Relaxed structures: Mg2CoAl3

One point defect at a time was put into Mg2CoAl3: Mg vacancy; Al vacancy; Mg-on-Co antisite. The perfect cell has 36 atoms. Its lattice was held, and the atoms relaxed.

Mg2CoAl3 (P63/mmc), relaxed in PBEsol:
{"group": "P6_3/mmc", "cell": {"a": 5.231, "c": 8.089}, "sites": [["Al", "6h", 0.1629, 0.3257, 0.75], ["Co", "2a", 0, 0, 0], ["Mg", "4f", "1/3", "2/3", 0.0563]]}

Mg2CoAl3 (P63/mmc), relaxed in r2SCAN+rVV10:
{"group": "P6_3/mmc", "cell": {"a": 5.219, "c": 8.099}, "sites": [["Al", "6h", 0.1626, 0.3251, 0.75], ["Co", "2a", 0, 0, 0], ["Mg", "4f", "1/3", "2/3", 0.0558]]}

A neutral Mg vacancy in Mg2CoAl3 (P63/mmc), 36-atom cell, relaxed in r2SCAN:
{"group": "R3", "cell": {"a": 9.052, "c": 24.341}, "sites": [["Al", "9b", 0.0002, 0.5003, 0.916], ["Al", "9b", 0.0005, 0.8292, 0.4179], ["Al", "9b", 0.0022, 0.5076, 0.2514], ["Al", "9b", 0.1613, 0.8261, 0.9186], ["Al", "9b", 0.1629, 0.6671, 0.4175], ["Al", "9b", 0.1636, 0.6669, 0.7446], ["Co", "9b", 0, 0.6495, 0.0001], ["Co", "9b", 0.0007, 0.6632, 0.5004], ["Mg", "3a", 0, 0, 0.1832], ["Mg", "3a", 0, 0, 0.3156], ["Mg", "3a", 0, 0, 0.5191], ["Mg", "3a", 0, 0, 0.6488], ["Mg", "3a", 0, 0, 0.8536], ["Mg", "9b", 0.0004, 0.3319, 0.0182], ["Mg", "9b", 0.0045, 0.3359, 0.8148]]}

A neutral Mg vacancy in Mg2CoAl3 (P63/mmc), 36-atom cell, relaxed in PBEsol:
{"group": "R3", "cell": {"a": 9.061, "c": 24.266}, "sites": [["Al", "9b", 0.0004, 0.5003, 0.9157], ["Al", "9b", 0.0006, 0.8296, 0.4181], ["Al", "9b", 0.0016, 0.5069, 0.2515], ["Al", "9b", 0.1613, 0.827, 0.9189], ["Al", "9b", 0.1634, 0.6672, 0.4178], ["Al", "9b", 0.1639, 0.6669, 0.7436], ["Co", "9b", 0.0046, 0.6706, 0.8337], ["Co", "9b", 0.0188, 0.6853, 0.3334], ["Mg", "3a", 0, 0, 0.1828], ["Mg", "3a", 0, 0, 0.3156], ["Mg", "3a", 0, 0, 0.5194], ["Mg", "3a", 0, 0, 0.6488], ["Mg", "3a", 0, 0, 0.8546], ["Mg", "9b", 0.0002, 0.3326, 0.0184], ["Mg", "9b", 0.0055, 0.3366, 0.8146]]}

A neutral Mg vacancy in Mg2CoAl3 (P63/mmc), 36-atom cell, relaxed in r2SCAN+rVV10:
{"group": "R3", "cell": {"a": 9.039, "c": 24.296}, "sites": [["Al", "9b", 0.0003, 0.5003, 0.9159], ["Al", "9b", 0.0005, 0.8293, 0.4179], ["Al", "9b", 0.002, 0.5073, 0.2514], ["Al", "9b", 0.1613, 0.8263, 0.9186], ["Al", "9b", 0.163, 0.6671, 0.4175], ["Al", "9b", 0.1637, 0.6669, 0.7445], ["Co", "9b", 0, 0.6494, 0.0001], ["Co", "9b", 0.0005, 0.6631, 0.5004], ["Mg", "3a", 0, 0, 0.1832], ["Mg", "3a", 0, 0, 0.3156], ["Mg", "3a", 0, 0, 0.5192], ["Mg", "3a", 0, 0, 0.6487], ["Mg", "3a", 0, 0, 0.8537], ["Mg", "9b", 0.0003, 0.332, 0.0182], ["Mg", "9b", 0.0046, 0.3359, 0.8148]]}

A neutral Al vacancy in Mg2CoAl3 (P63/mmc), 36-atom cell, relaxed in r2SCAN:
{"group": "C2", "cell": {"a": 15.679, "b": 9.052, "c": 9.651, "beta": 122.79}, "sites": [["Al", "2b", 0, 0.7523, 0.5], ["Al", "4c", 0.0798, 0.361, 0.0002], ["Al", "4c", 0.081, 0.9955, 0.4995], ["Al", "4c", 0.0838, 0.8317, 0.0002], ["Al", "4c", 0.0857, 0.4977, 0.4992], ["Al", "4c", 0.1622, 0.0822, 0.0003], ["Al", "4c", 0.1665, 0.2506, 0.5025], ["Al", "4c", 0.2486, 0.8388, 0], ["Al", "4c", 0.2486, 0.4944, 0.4998], ["Co", "4c", 0.0825, 0.9124, 0.7513], ["Co", "4c", 0.0863, 0.4037, 0.2592], ["Co", "4c", 0.2487, 0.9118, 0.2494], ["Mg", "4c", 0.0632, 0.2516, 0.6959], ["Mg", "4c", 0.0646, 0.0876, 0.194], ["Mg", "4c", 0.1004, 0.7465, 0.3015], ["Mg", "4c", 0.106, 0.5842, 0.8042], ["Mg", "4c", 0.2337, 0.7509, 0.6952], ["Mg", "4c", 0.2365, 0.5835, 0.1953]]}

A neutral Al vacancy in Mg2CoAl3 (P63/mmc), 36-atom cell, relaxed in PBEsol:
{"group": "C2", "cell": {"a": 15.694, "b": 9.061, "c": 9.633, "beta": 122.89}, "sites": [["Al", "2b", 0, 0.7517, 0.5], ["Al", "4c", 0.0797, 0.3649, 0.0002], ["Al", "4c", 0.081, 0.9951, 0.4992], ["Al", "4c", 0.0839, 0.8302, 0], ["Al", "4c", 0.0858, 0.4975, 0.4999], ["Al", "4c", 0.1616, 0.0826, 0.0003], ["Al", "4c", 0.1667, 0.2497, 0.5033], ["Al", "4c", 0.2491, 0.8392, 0.9998], ["Al", "4c", 0.2492, 0.4937, 0.5007], ["Co", "4c", 0.0828, 0.9126, 0.7514], ["Co", "4c", 0.0868, 0.4037, 0.2604], ["Co", "4c", 0.2486, 0.9118, 0.2488], ["Mg", "4c", 0.0627, 0.2519, 0.6958], ["Mg", "4c", 0.0645, 0.0878, 0.1934], ["Mg", "4c", 0.1, 0.7432, 0.3001], ["Mg", "4c", 0.1063, 0.5851, 0.8048], ["Mg", "4c", 0.234, 0.7511, 0.6948], ["Mg", "4c", 0.2364, 0.5842, 0.1947]]}

A neutral Al vacancy in Mg2CoAl3 (P63/mmc), 36-atom cell, relaxed in r2SCAN+rVV10:
{"group": "C2", "cell": {"a": 15.656, "b": 9.039, "c": 9.635, "beta": 122.8}, "sites": [["Al", "2a", 0, 0.919, 0], ["Al", "4c", 0.0798, 0.5279, 0.5002], ["Al", "4c", 0.081, 0.1622, 0.9994], ["Al", "4c", 0.0838, 0.9978, 0.5002], ["Al", "4c", 0.0857, 0.6644, 0.9994], ["Al", "4c", 0.1621, 0.2488, 0.5003], ["Al", "4c", 0.1664, 0.4173, 0.0023], ["Al", "4c", 0.2486, 0.0054, 0.5], ["Al", "4c", 0.2487, 0.6612, 0], ["Co", "4c", 0.0826, 0.0792, 0.2513], ["Co", "4c", 0.0862, 0.571, 0.7591], ["Co", "4c", 0.2487, 0.0785, 0.7494], ["Mg", "4c", 0.0633, 0.4182, 0.1958], ["Mg", "4c", 0.0646, 0.2541, 0.6939], ["Mg", "4c", 0.1004, 0.9127, 0.8015], ["Mg", "4c", 0.106, 0.7509, 0.3043], ["Mg", "4c", 0.2337, 0.9176, 0.1952], ["Mg", "4c", 0.2365, 0.7502, 0.6953]]}

A neutral Mg-on-Co antisite in Mg2CoAl3 (P63/mmc), 36-atom cell, relaxed in r2SCAN:
{"group": "R-3", "cell": {"a": 9.052, "c": 24.341}, "sites": [["Al", "18f", 0.0001, 0.8369, 0.2508], ["Al", "18f", 0.0003, 0.163, 0.4163], ["Al", "18f", 0.0012, 0.8338, 0.9084], ["Co", "3b", 0, 0, 0.5], ["Co", "6c", 0, 0, 0.1697], ["Co", "6c", 0, 0, 0.3337], ["Mg", "3a", 0, 0, 0], ["Mg", "18f", 0, 0.6588, 0.0189], ["Mg", "18f", 0.0014, 0.3296, 0.52]]}

A neutral Mg-on-Co antisite in Mg2CoAl3 (P63/mmc), 36-atom cell, relaxed in PBEsol:
{"group": "R-3", "cell": {"a": 9.061, "c": 24.266}, "sites": [["Al", "18f", 0.0001, 0.1635, 0.7491], ["Al", "18f", 0.0003, 0.1633, 0.4163], ["Al", "18f", 0.0014, 0.8335, 0.9082], ["Co", "3b", 0, 0, 0.5], ["Co", "6c", 0, 0, 0.1699], ["Co", "6c", 0, 0, 0.3337], ["Mg", "3a", 0, 0, 0], ["Mg", "18f", 0, 0.6589, 0.0191], ["Mg", "18f", 0.0015, 0.3294, 0.5202]]}

A neutral Mg-on-Co antisite in Mg2CoAl3 (P63/mmc), 36-atom cell, relaxed in r2SCAN+rVV10:
{"group": "R-3", "cell": {"a": 9.039, "c": 24.296}, "sites": [["Al", "18f", 0.0001, 0.8369, 0.2508], ["Al", "18f", 0.0003, 0.1631, 0.4163], ["Al", "18f", 0.0012, 0.8337, 0.9084], ["Co", "3b", 0, 0, 0.5], ["Co", "6c", 0, 0, 0.1697], ["Co", "6c", 0, 0, 0.3337], ["Mg", "3a", 0, 0, 0], ["Mg", "18f", 0, 0.6589, 0.019], ["Mg", "18f", 0.0014, 0.3296, 0.52]]}
